Relaxed structures: HfSe2

Biaxial strain was applied to HfSe2 in the (0001) plane. Positive strain is tensile. The atoms and the rest of the lattice relaxed, so that the only stress is the imposed one.

HfSe2 (P-3m1), -4.5% biaxial strain in the (0001) plane, relaxed in PBE+D3(BJ) (GPAW):
{"group": "P-3m1", "cell": {"a": 3.549, "c": 6.178}, "sites": [["Hf", "1a", 0, 0, 0], ["Se", "2d", "1/3", "2/3", 0.2692]]}

HfSe2 (P-3m1), -4.5% biaxial strain in the (0001) plane, other dimensions held, relaxed in PBE+D3(BJ) (GPAW):
{"group": "P-3m1", "cell": {"a": 3.549, "c": 6.066}, "sites": [["Hf", "1a", 0, 0, 0], ["Se", "2d", "1/3", "2/3", 0.2731]]}
